Crystal record: Ru2PbSi (P21)

This crystal was built from Ru2GeSi (P21; itself made from RuSi by substitution) by replacing Ge by Pb.

PBEsol: plane-wave DFT (VASP), gave the structure
MACE-MPA-0: machine-learned potential, relaxed for itself

Computing times, on virtual CPUs of a shared server
Method | k-points | One run
PBEsol (VASP) | 8×8×8 | 5.6 min on 2 CPUs
MACE-MPA-0 | n/a | under 1 s on 1 CPU
One run is the wall time to compute the 8-atom cell from scratch, at fixed geometry with those k-points, plus any analysis of its bands, orbitals and charges, which differs between methods.

The density of states is a broadened average over interpolated bands, and can be 20% or more from the value at the Fermi level itself.

The crystal is monoclinic (P21). Its primitive cell in fractional coordinates:
a, b, c = 5.175, 5.065, 4.877 Å; α, β, γ = 90°, 85.93°, 90°
Si 0.9301 0.3383 0.3316
Si 0.0699 0.8383 0.6684
Pb 0.413 0.6477 0.17
Pb 0.587 0.1477 0.83
Ru 0.6603 0.6281 0.6238
Ru 0.3397 0.1281 0.3762
Ru 0.1019 0.3859 0.8585
Ru 0.8981 0.8859 0.1415

Property | PBEsol | MACE-MPA-0
Formation energy (eV/atom) | 0.065 | 0.046
Volume per atom (Å³) | 15.94 | 16.63
Bulk modulus (GPa) | n/a | 145
Density of states at E_F (states/eV per atom) | 0.65 | n/a

It has no band gap in PBEsol, and the states at the Fermi level are mainly Ru d.

At 0 K, MACE-MPA-0 finds no imaginary vibration in a supercell of 64 atoms. In PBEsol it is unstable against its elements.